Relaxed structures: Mn4BC

In Mn4BC, every B atom was replaced by Al, P or Ga. Each began in the structure of Mn4BC, and the atoms and the lattice relaxed within its symmetry.

Mn4BC (I422), relaxed in LDA (GPAW):
{"group": "I422", "cell": {"a": 4.89, "c": 4.091}, "sites": [["B", "2b", 0, 0, 0.5], ["C", "2a", 0, 0, 0], ["Mn", "8j", 0.1624, 0.3376, 0.25]]}

Mn4BC (I422), relaxed in MS-B86bl (VASP):
{"group": "I422", "cell": {"a": 4.909, "c": 4.177}, "sites": [["B", "2b", 0, 0, 0.5], ["C", "2a", 0, 0, 0], ["Mn", "8j", 0.1656, 0.3344, 0.25]]}

Mn4BC (I422), relaxed in HISS (our DFT code):
{"group": "I422", "cell": {"a": 4.89, "c": 4.064}, "sites": [["B", "2b", 0, 0, 0.5], ["C", "2a", 0, 0, 0], ["Mn", "8j", 0.1618, 0.3382, 0.25]]}

Mn4AlC (I422), unstable to distortion according to a learned potential, relaxed in PBEsol (our DFT code):
{"group": "I422", "cell": {"a": 5.321, "c": 4.148}, "sites": [["Al", "2a", 0, 0, 0], ["C", "2b", 0, 0, 0.5], ["Mn", "8j", 0.1469, 0.3531, 0.75]]}

Mn4AlC (I422), unstable to distortion according to a learned potential, relaxed in MS-B86bl (VASP):
{"group": "I422", "cell": {"a": 5.361, "c": 4.134}, "sites": [["Al", "2a", 0, 0, 0], ["C", "2b", 0, 0, 0.5], ["Mn", "8j", 0.1462, 0.3538, 0.75]]}

Mn4AlC (I422), unstable to distortion according to a learned potential, relaxed in HSE06 (our DFT code):
{"group": "I422", "cell": {"a": 5.29, "c": 4.146}, "sites": [["Al", "2a", 0, 0, 0], ["C", "2b", 0, 0, 0.5], ["Mn", "8j", 0.147, 0.353, 0.75]]}

Mn4CP (I422), spin-polarized, unstable to distortion according to a learned potential, relaxed in PBEsol (our DFT code):
{"group": "I422", "cell": {"a": 5.116, "c": 4.302}, "sites": [["C", "2a", 0, 0, 0], ["Mn", "8j", 0.1606, 0.3394, 0.25], ["P", "2b", 0, 0, 0.5]]}

Mn4CP (I422), spin-polarized, unstable to distortion according to a learned potential, relaxed in MS-B86bl (VASP):
{"group": "I422", "cell": {"a": 5.214, "c": 4.598}, "sites": [["C", "2a", 0, 0, 0], ["Mn", "8j", 0.1692, 0.3308, 0.25], ["P", "2b", 0, 0, 0.5]]}

Mn4CP (I422), spin-polarized, unstable to distortion according to a learned potential, relaxed in HSE06 (our DFT code) (doubtful: it relaxed to a cell whose proportions differ from the given one's by over 8%):
{"group": "I422", "cell": {"a": 5.762, "c": 4.409}, "sites": [["C", "2b", 0, 0, 0.5], ["Mn", "8j", 0.1599, 0.3401, 0.75], ["P", "2a", 0, 0, 0]]}

Mn4GaC (I422), not the ground state, unstable to distortion according to a learned potential, relaxed in PBEsol (our DFT code) (doubtful):
{"group": "I422", "cell": {"a": 5.332, "c": 4.215}, "sites": [["C", "2b", 0, 0, 0.5], ["Ga", "2a", 0, 0, 0], ["Mn", "8j", 0.1456, 0.3544, 0.75]]}

Mn4GaC (I422), not the ground state, unstable to distortion according to a learned potential, relaxed in LDA (GPAW) (doubtful):
{"group": "I422", "cell": {"a": 5.288, "c": 4.219}, "sites": [["C", "2b", 0, 0, 0.5], ["Ga", "2a", 0, 0, 0], ["Mn", "8j", 0.1446, 0.3554, 0.75]]}

Mn4GaC (I422), not the ground state, unstable to distortion according to a learned potential, relaxed in MS-B86bl (VASP) (doubtful):
{"group": "I422", "cell": {"a": 5.357, "c": 4.194}, "sites": [["C", "2b", 0, 0, 0.5], ["Ga", "2a", 0, 0, 0], ["Mn", "8j", 0.1453, 0.3547, 0.75]]}

Mn4GaC (I422), not the ground state, unstable to distortion according to a learned potential, relaxed in HISS (our DFT code) (doubtful):
{"group": "I422", "cell": {"a": 5.239, "c": 4.415}, "sites": [["C", "2a", 0, 0, 0], ["Ga", "2b", 0, 0, 0.5], ["Mn", "8j", 0.1443, 0.3557, 0.25]]}

Mn4GaC (I422), not the ground state, unstable to distortion according to a learned potential, relaxed in HSE06 (our DFT code) (doubtful):
{"group": "I422", "cell": {"a": 5.315, "c": 4.217}, "sites": [["C", "2b", 0, 0, 0.5], ["Ga", "2a", 0, 0, 0], ["Mn", "8j", 0.1436, 0.3564, 0.75]]}

Mn4CP (I422), held on the lattice of Mn4BC, spin-polarized, relaxed in r2SCAN (our DFT code):
{"group": "I422", "cell": {"a": 4.939, "c": 4.13}, "sites": [["C", "2a", 0, 0, 0], ["Mn", "8j", 0.1605, 0.3395, 0.25], ["P", "2b", 0, 0, 0.5]]}

Mn4CP (I422), held on the lattice of Mn4BC, spin-polarized, relaxed in PBEsol (our DFT code):
{"group": "I422", "cell": {"a": 4.895, "c": 4.174}, "sites": [["C", "2a", 0, 0, 0], ["Mn", "8j", 0.1594, 0.3406, 0.25], ["P", "2b", 0, 0, 0.5]]}

Mn4CP (I422), held on the lattice of Mn4BC, spin-polarized, relaxed in MS-B86bl (VASP) (doubtful):
{"group": "I422", "cell": {"a": 4.91, "c": 4.177}, "sites": [["C", "2a", 0, 0, 0], ["Mn", "8j", 0.1602, 0.3398, 0.25], ["P", "2b", 0, 0, 0.5]]}

Mn4CP (I422), held on the lattice of Mn4BC, spin-polarized, relaxed in HSE06 (our DFT code) (doubtful):
{"group": "I422", "cell": {"a": 4.927, "c": 4.04}, "sites": [["C", "2a", 0, 0, 0], ["Mn", "8j", 0.162, 0.338, 0.25], ["P", "2b", 0, 0, 0.5]]}
